Relaxed structures: Sr2CaPbS4

The amount of Al in Sr2CaPbS4 was varied, by putting it in place of one Pb atom in cells of 48 and 32 atoms. In each cell the atoms and the lattice relaxed.

Sr2CaPbS4 (P2/m), relaxed in PBEsol:
{"group": "P2/m", "cell": {"a": 7.181, "b": 4.156, "c": 7.228, "beta": 109.43}, "sites": [["Ca", "1e", 0.5, 0.5, 0], ["Pb", "1g", 0.5, 0, 0.5], ["S", "2m", 0.2582, 0, 0.7596], ["S", "2n", 0.2531, 0.5, 0.2433], ["Sr", "1a", 0, 0, 0], ["Sr", "1f", 0, 0.5, 0.5]]}

Sr2CaPbS4 (P2/m), relaxed in r2SCAN+rVV10:
{"group": "P2/m", "cell": {"a": 7.233, "b": 4.186, "c": 7.279, "beta": 109.43}, "sites": [["Ca", "1e", 0.5, 0.5, 0], ["Pb", "1g", 0.5, 0, 0.5], ["S", "2m", 0.2584, 0, 0.7596], ["S", "2n", 0.2534, 0.5, 0.2435], ["Sr", "1a", 0, 0, 0], ["Sr", "1f", 0, 0.5, 0.5]]}

Al substituting for Pb in Sr2CaPbS4 (P2/m), 16.7% Al, spin-polarized, relaxed in r2SCAN:
{"group": "P-1", "cell": {"a": 11.064, "b": 11.09, "c": 11.851, "alpha": 74.69, "beta": 74.38, "gamma": 64.69}, "sites": [["Al", "1e", 0.5, 0.5, 0], ["Ca", "2i", 0.0831, 0.583, 0.5835], ["Ca", "2i", 0.2505, 0.7484, 0.7522], ["Ca", "2i", 0.4159, 0.914, 0.9174], ["Pb", "1b", 0, 0, 0.5], ["Pb", "2i", 0.1668, 0.1668, 0.6668], ["Pb", "2i", 0.3351, 0.3353, 0.8348], ["S", "2i", 0.003, 0.9928, 0.7525], ["S", "2i", 0.0809, 0.5804, 0.3394], ["S", "2i", 0.0842, 0.5864, 0.8278], ["S", "2i", 0.163, 0.1729, 0.4143], ["S", "2i", 0.1705, 0.1601, 0.9181], ["S", "2i", 0.2485, 0.7455, 0.5061], ["S", "2i", 0.2645, 0.7413, 0.9942], ["S", "2i", 0.3295, 0.3394, 0.5811], ["S", "2i", 0.3487, 0.3396, 0.078], ["S", "2i", 0.414, 0.9127, 0.6727], ["S", "2i", 0.4194, 0.9222, 0.1601], ["S", "2i", 0.4949, 0.5042, 0.7623], ["Sr", "1a", 0, 0, 0], ["Sr", "1h", 0.5, 0.5, 0.5], ["Sr", "2i", 0.0853, 0.5843, 0.0827], ["Sr", "2i", 0.17, 0.1699, 0.1643], ["Sr", "2i", 0.2514, 0.75, 0.2481], ["Sr", "2i", 0.3346, 0.3349, 0.3315], ["Sr", "2i", 0.417, 0.9169, 0.4165]]}

Al substituting for Pb in Sr2CaPbS4 (P2/m), 16.7% Al, spin-polarized, relaxed in PBEsol:
{"group": "P-1", "cell": {"a": 10.931, "b": 10.958, "c": 11.712, "alpha": 74.73, "beta": 74.4, "gamma": 64.71}, "sites": [["Al", "1e", 0.5, 0.5, 0], ["Ca", "2i", 0.0831, 0.583, 0.5836], ["Ca", "2i", 0.2506, 0.7482, 0.7522], ["Ca", "2i", 0.416, 0.9138, 0.9173], ["Pb", "1b", 0, 0, 0.5], ["Pb", "2i", 0.1666, 0.1665, 0.6668], ["Pb", "2i", 0.3351, 0.3352, 0.8349], ["S", "2i", 0.0026, 0.9923, 0.7528], ["S", "2i", 0.0809, 0.5803, 0.3396], ["S", "2i", 0.0841, 0.5865, 0.8279], ["S", "2i", 0.1631, 0.1729, 0.4142], ["S", "2i", 0.1705, 0.1601, 0.9181], ["S", "2i", 0.2486, 0.7454, 0.5062], ["S", "2i", 0.2662, 0.7395, 0.9944], ["S", "2i", 0.3296, 0.3393, 0.5815], ["S", "2i", 0.3499, 0.341, 0.0781], ["S", "2i", 0.414, 0.9126, 0.6726], ["S", "2i", 0.4195, 0.9223, 0.16], ["S", "2i", 0.4953, 0.5044, 0.7642], ["Sr", "1a", 0, 0, 0], ["Sr", "1h", 0.5, 0.5, 0.5], ["Sr", "2i", 0.0853, 0.5843, 0.0828], ["Sr", "2i", 0.1705, 0.1704, 0.164], ["Sr", "2i", 0.2514, 0.7501, 0.2482], ["Sr", "2i", 0.3345, 0.3348, 0.3319], ["Sr", "2i", 0.417, 0.9169, 0.4164]]}

Al substituting for Pb in Sr2CaPbS4 (P2/m), 16.7% Al, spin-polarized, relaxed in r2SCAN+rVV10:
{"group": "P-1", "cell": {"a": 11.013, "b": 11.04, "c": 11.799, "alpha": 74.71, "beta": 74.38, "gamma": 64.69}, "sites": [["Al", "1e", 0.5, 0.5, 0], ["Ca", "2i", 0.0831, 0.583, 0.5835], ["Ca", "2i", 0.2505, 0.7483, 0.7521], ["Ca", "2i", 0.4159, 0.9141, 0.9174], ["Pb", "1b", 0, 0, 0.5], ["Pb", "2i", 0.1667, 0.1666, 0.6668], ["Pb", "2i", 0.335, 0.3352, 0.8346], ["S", "2i", 0.0029, 0.9926, 0.7525], ["S", "2i", 0.0808, 0.5804, 0.3395], ["S", "2i", 0.0843, 0.5864, 0.8278], ["S", "2i", 0.163, 0.1729, 0.4143], ["S", "2i", 0.1706, 0.1602, 0.918], ["S", "2i", 0.2484, 0.7456, 0.5062], ["S", "2i", 0.2644, 0.7414, 0.9943], ["S", "2i", 0.3294, 0.3393, 0.5814], ["S", "2i", 0.3489, 0.3398, 0.0781], ["S", "2i", 0.4139, 0.9127, 0.6727], ["S", "2i", 0.4196, 0.9222, 0.1601], ["S", "2i", 0.495, 0.5042, 0.7625], ["Sr", "1a", 0, 0, 0], ["Sr", "1h", 0.5, 0.5, 0.5], ["Sr", "2i", 0.0852, 0.5843, 0.0828], ["Sr", "2i", 0.1702, 0.1702, 0.1642], ["Sr", "2i", 0.2513, 0.7501, 0.2483], ["Sr", "2i", 0.3346, 0.3349, 0.3317], ["Sr", "2i", 0.417, 0.9169, 0.4164]]}

Al substituting for Pb in Sr2CaPbS4 (P2/m), 16.7% Al, spin-polarized, relaxed in HSE06:
{"group": "P-1", "cell": {"a": 11.054, "b": 11.074, "c": 11.835, "alpha": 74.68, "beta": 74.43, "gamma": 64.67}, "sites": [["Al", "1e", 0.5, 0.5, 0], ["Ca", "2i", 0.0832, 0.583, 0.5835], ["Ca", "2i", 0.2507, 0.7482, 0.7524], ["Ca", "2i", 0.4159, 0.9138, 0.9175], ["Pb", "1b", 0, 0, 0.5], ["Pb", "2i", 0.1669, 0.1669, 0.6669], ["Pb", "2i", 0.3354, 0.3356, 0.835], ["S", "2i", 0.003, 0.9932, 0.7523], ["S", "2i", 0.0808, 0.5807, 0.3391], ["S", "2i", 0.0843, 0.5862, 0.8281], ["S", "2i", 0.1633, 0.1726, 0.4144], ["S", "2i", 0.1702, 0.1604, 0.918], ["S", "2i", 0.2485, 0.7458, 0.5059], ["S", "2i", 0.2654, 0.7401, 0.9946], ["S", "2i", 0.3299, 0.3392, 0.5811], ["S", "2i", 0.3489, 0.3403, 0.0776], ["S", "2i", 0.4139, 0.913, 0.6725], ["S", "2i", 0.4194, 0.9219, 0.1604], ["S", "2i", 0.4951, 0.5038, 0.7635], ["Sr", "1a", 0, 0, 0], ["Sr", "1h", 0.5, 0.5, 0.5], ["Sr", "2i", 0.0855, 0.5842, 0.0826], ["Sr", "2i", 0.1697, 0.1697, 0.1645], ["Sr", "2i", 0.2515, 0.7499, 0.248], ["Sr", "2i", 0.3347, 0.335, 0.3313], ["Sr", "2i", 0.417, 0.9169, 0.4165]]}

Al substituting for Pb in Sr2CaPbS4 (P2/m), 25% Al, relaxed in r2SCAN:
{"group": "C2/m", "cell": {"a": 14.443, "b": 16.67, "c": 8.36, "beta": 125.04}, "sites": [["Al", "2c", 0, 0, 0.5], ["Ca", "8j", 0.2493, 0.1238, 0.9969], ["Pb", "2d", 0, 0.5, 0.5], ["Pb", "4h", 0, 0.2475, 0.5], ["S", "4i", 0.2382, 0, 0.7468], ["S", "4i", 0.2499, 0, 0.2407], ["S", "8j", 0.0045, 0.1156, 0.7393], ["S", "8j", 0.005, 0.3739, 0.7597], ["S", "8j", 0.2482, 0.2487, 0.239], ["Sr", "2a", 0, 0, 0], ["Sr", "2b", 0, 0.5, 0], ["Sr", "4g", 0, 0.2456, 0], ["Sr", "8j", 0.2496, 0.1242, 0.5019]]}

Al substituting for Pb in Sr2CaPbS4 (P2/m), 25% Al, relaxed in PBEsol:
{"group": "C2/m", "cell": {"a": 14.261, "b": 16.41, "c": 8.245, "beta": 125.15}, "sites": [["Al", "2c", 0, 0, 0.5], ["Ca", "8j", 0.2494, 0.1238, 0.9966], ["Pb", "2d", 0, 0.5, 0.5], ["Pb", "4h", 0, 0.2481, 0.5], ["S", "4i", 0.2327, 0, 0.7407], ["S", "4i", 0.2498, 0, 0.2401], ["S", "8j", 0.0039, 0.1107, 0.7295], ["S", "8j", 0.0054, 0.3732, 0.7616], ["S", "8j", 0.2479, 0.2483, 0.2382], ["Sr", "2a", 0, 0, 0], ["Sr", "2b", 0, 0.5, 0], ["Sr", "4g", 0, 0.2437, 0], ["Sr", "8j", 0.2497, 0.3758, 0.4977]]}

Al substituting for Pb in Sr2CaPbS4 (P2/m), 25% Al, relaxed in r2SCAN+rVV10:
{"group": "C2/m", "cell": {"a": 14.38, "b": 16.59, "c": 8.325, "beta": 125.05}, "sites": [["Al", "2c", 0, 0, 0.5], ["Ca", "8j", 0.2493, 0.1239, 0.997], ["Pb", "2d", 0, 0.5, 0.5], ["Pb", "4h", 0, 0.2476, 0.5], ["S", "4i", 0.238, 0, 0.7466], ["S", "4i", 0.2499, 0, 0.2407], ["S", "8j", 0.0045, 0.1152, 0.7388], ["S", "8j", 0.0051, 0.3738, 0.7598], ["S", "8j", 0.2483, 0.2487, 0.2389], ["Sr", "2a", 0, 0, 0], ["Sr", "2b", 0, 0.5, 0], ["Sr", "4g", 0, 0.2452, 0], ["Sr", "8j", 0.2497, 0.1242, 0.5019]]}

Al substituting for Pb in Sr2CaPbS4 (P2/m), 25% Al, relaxed in HSE06:
{"group": "C2/m", "cell": {"a": 14.439, "b": 16.649, "c": 8.352, "beta": 125.1}, "sites": [["Al", "2c", 0, 0, 0.5], ["Ca", "8j", 0.2493, 0.1237, 0.9967], ["Pb", "2d", 0, 0.5, 0.5], ["Pb", "4h", 0, 0.2472, 0.5], ["S", "4i", 0.2374, 0, 0.7457], ["S", "4i", 0.2499, 0.5, 0.7588], ["S", "8j", 0.0042, 0.115, 0.7378], ["S", "8j", 0.0048, 0.3738, 0.7594], ["S", "8j", 0.2483, 0.2486, 0.2394], ["Sr", "2a", 0, 0, 0], ["Sr", "2b", 0, 0.5, 0], ["Sr", "4g", 0, 0.2456, 0], ["Sr", "8j", 0.2496, 0.1241, 0.502]]}
